Relaxed structures: C6H12Se2

In C6H12Se2, every Se atom was replaced by S or Te. Each began in the structure of C6H12Se2, and the atoms and the lattice relaxed within its symmetry.

C6H12Te2 (P-1), relaxed in HSE06+D3 (VASP):
{"group": "P-1", "cell": {"a": 4.555, "b": 10.137, "c": 11.467, "alpha": 65.27, "beta": 80.34, "gamma": 88.59}, "sites": [["C", "2i", 0.064, 0.1752, 0.7226], ["C", "2i", 0.0719, 0.8408, 0.3835], ["C", "2i", 0.1452, 0.1861, 0.4922], ["C", "2i", 0.1569, 0.8657, 0.1513], ["C", "2i", 0.3042, 0.4543, 0.8686], ["C", "2i", 0.4296, 0.6005, 0.7693], ["H", "2i", 0.0422, 0.1636, 0.4226], ["H", "2i", 0.0571, 0.8524, 0.0765], ["H", "2i", 0.0807, 0.46, 0.9177], ["H", "2i", 0.1517, 0.2876, 0.6879], ["H", "2i", 0.1691, 0.9519, 0.3459], ["H", "2i", 0.2396, 0.979, 0.1123], ["H", "2i", 0.2567, 0.1074, 0.7408], ["H", "2i", 0.2586, 0.7694, 0.4057], ["H", "2i", 0.2954, 0.3751, 0.8275], ["H", "2i", 0.3419, 0.1218, 0.5107], ["H", "2i", 0.3497, 0.7981, 0.1664], ["H", "2i", 0.4444, 0.4105, 0.9443], ["Te", "2i", 0.3032, 0.4089, 0.3895], ["Te", "2i", 0.3472, 0.78, 0.7976]]}

C6H12Te2 (P-1), relaxed in rVV10 (our DFT code):
{"group": "P-1", "cell": {"a": 4.405, "b": 9.959, "c": 11.346, "alpha": 66.2, "beta": 80.93, "gamma": 88.32}, "sites": [["C", "2i", 0.0478, 0.1721, 0.727], ["C", "2i", 0.0944, 0.84, 0.3834], ["C", "2i", 0.1298, 0.1882, 0.4912], ["C", "2i", 0.1784, 0.8751, 0.1448], ["C", "2i", 0.3068, 0.4487, 0.8742], ["C", "2i", 0.4282, 0.5958, 0.7722], ["H", "2i", 0.0244, 0.1652, 0.4195], ["H", "2i", 0.0757, 0.862, 0.0677], ["H", "2i", 0.0778, 0.4548, 0.9259], ["H", "2i", 0.1325, 0.2865, 0.6967], ["H", "2i", 0.1953, 0.9523, 0.3492], ["H", "2i", 0.2518, 0.1043, 0.7423], ["H", "2i", 0.2534, 0.9912, 0.1096], ["H", "2i", 0.2885, 0.766, 0.4045], ["H", "2i", 0.2934, 0.3657, 0.8339], ["H", "2i", 0.3388, 0.125, 0.5089], ["H", "2i", 0.3854, 0.8096, 0.1574], ["H", "2i", 0.4604, 0.4058, 0.9487], ["Te", "2i", 0.2858, 0.4188, 0.3876], ["Te", "2i", 0.339, 0.784, 0.7984]]}

C6H12Te2 (P-1), relaxed in r2SCAN+D3(BJ) (our DFT code):
{"group": "P-1", "cell": {"a": 4.399, "b": 10.028, "c": 11.406, "alpha": 65.64, "beta": 81.15, "gamma": 88.27}, "sites": [["C", "2i", 0.0725, 0.8369, 0.3846], ["C", "2i", 0.0739, 0.1792, 0.7216], ["C", "2i", 0.1474, 0.1881, 0.4912], ["C", "2i", 0.1509, 0.8602, 0.1525], ["C", "2i", 0.2898, 0.4567, 0.8718], ["C", "2i", 0.4201, 0.6017, 0.7711], ["H", "2i", 0.0401, 0.1627, 0.4224], ["H", "2i", 0.0433, 0.8505, 0.0763], ["H", "2i", 0.0574, 0.4655, 0.9167], ["H", "2i", 0.1648, 0.2919, 0.6868], ["H", "2i", 0.1723, 0.9485, 0.347], ["H", "2i", 0.2414, 0.9728, 0.116], ["H", "2i", 0.2659, 0.764, 0.4068], ["H", "2i", 0.2728, 0.1095, 0.7399], ["H", "2i", 0.2843, 0.374, 0.833], ["H", "2i", 0.3465, 0.7887, 0.1676], ["H", "2i", 0.3547, 0.125, 0.5101], ["H", "2i", 0.4307, 0.4144, 0.9502], ["Te", "2i", 0.3007, 0.414, 0.3849], ["Te", "2i", 0.3386, 0.7867, 0.7962]]}

C6H12Te2 (P-1), held on the lattice of C6H12Se2, relaxed in HSE06+D3 (VASP):
{"group": "P-1", "cell": {"a": 4.581, "b": 9.726, "c": 10.829, "alpha": 114.42, "beta": 99.48, "gamma": 91.62}, "sites": [["C", "2i", 0.0362, 0.0913, 0.2598], ["C", "2i", 0.0855, 0.7823, 0.6292], ["C", "2i", 0.141, 0.3139, 0.4994], ["C", "2i", 0.1981, 0.9893, 0.8704], ["C", "2i", 0.2773, 0.6816, 0.1156], ["C", "2i", 0.4149, 0.6388, 0.2273], ["H", "2i", 0.0463, 0.4086, 0.572], ["H", "2i", 0.0481, 0.6304, 0.0719], ["H", "2i", 0.1201, 0.0098, 0.2994], ["H", "2i", 0.1201, 0.0862, 0.9483], ["H", "2i", 0.1826, 0.7058, 0.672], ["H", "2i", 0.2286, 0.138, 0.236], ["H", "2i", 0.2676, 0.9114, 0.9162], ["H", "2i", 0.2707, 0.8303, 0.6018], ["H", "2i", 0.2804, 0.8042, 0.1496], ["H", "2i", 0.3352, 0.3593, 0.4762], ["H", "2i", 0.3961, 0.0315, 0.8474], ["H", "2i", 0.4004, 0.64, 0.0305], ["Te", "2i", 0.3036, 0.19, 0.6141], ["Te", "2i", 0.335, 0.4304, 0.2147]]}

C6H12Te2 (P-1), held on the lattice of C6H12Se2, relaxed in rVV10 (our DFT code):
{"group": "P-1", "cell": {"a": 4.447, "b": 9.488, "c": 10.831, "alpha": 113.76, "beta": 98.76, "gamma": 91.18}, "sites": [["C", "2i", 0.0428, 0.0903, 0.2581], ["C", "2i", 0.0854, 0.7827, 0.6282], ["C", "2i", 0.1462, 0.3118, 0.4997], ["C", "2i", 0.1987, 0.9871, 0.8712], ["C", "2i", 0.2831, 0.6804, 0.106], ["C", "2i", 0.4095, 0.6413, 0.223], ["H", "2i", 0.0496, 0.4106, 0.5722], ["H", "2i", 0.0528, 0.6239, 0.0563], ["H", "2i", 0.117, 0.0843, 0.9516], ["H", "2i", 0.1305, 0.0035, 0.2949], ["H", "2i", 0.1862, 0.7012, 0.6687], ["H", "2i", 0.2414, 0.1397, 0.2345], ["H", "2i", 0.2722, 0.9031, 0.9134], ["H", "2i", 0.2742, 0.8052, 0.1357], ["H", "2i", 0.2771, 0.8334, 0.6012], ["H", "2i", 0.3525, 0.3544, 0.4766], ["H", "2i", 0.4023, 0.032, 0.848], ["H", "2i", 0.4288, 0.6403, 0.0262], ["Te", "2i", 0.3001, 0.1815, 0.6193], ["Te", "2i", 0.3212, 0.4286, 0.2184]]}

C6H12Te2 (P-1), held on the lattice of C6H12Se2, relaxed in r2SCAN+D3(BJ) (our DFT code):
{"group": "P-1", "cell": {"a": 4.432, "b": 9.597, "c": 10.865, "alpha": 114.1, "beta": 98.93, "gamma": 91.52}, "sites": [["C", "2i", 0.0477, 0.0895, 0.261], ["C", "2i", 0.0821, 0.785, 0.6275], ["C", "2i", 0.1491, 0.3114, 0.5], ["C", "2i", 0.1933, 0.9899, 0.8679], ["C", "2i", 0.2635, 0.6761, 0.1114], ["C", "2i", 0.4041, 0.6369, 0.2253], ["H", "2i", 0.0255, 0.6274, 0.0721], ["H", "2i", 0.0524, 0.4094, 0.5706], ["H", "2i", 0.1087, 0.0834, 0.9483], ["H", "2i", 0.1366, 0.006, 0.299], ["H", "2i", 0.1832, 0.7068, 0.6691], ["H", "2i", 0.245, 0.1388, 0.2378], ["H", "2i", 0.2712, 0.7993, 0.1402], ["H", "2i", 0.2727, 0.8353, 0.6008], ["H", "2i", 0.2732, 0.908, 0.909], ["H", "2i", 0.3539, 0.3536, 0.4765], ["H", "2i", 0.3859, 0.628, 0.025], ["H", "2i", 0.3928, 0.038, 0.8456], ["Te", "2i", 0.305, 0.1882, 0.6197], ["Te", "2i", 0.3225, 0.4272, 0.2181]]}
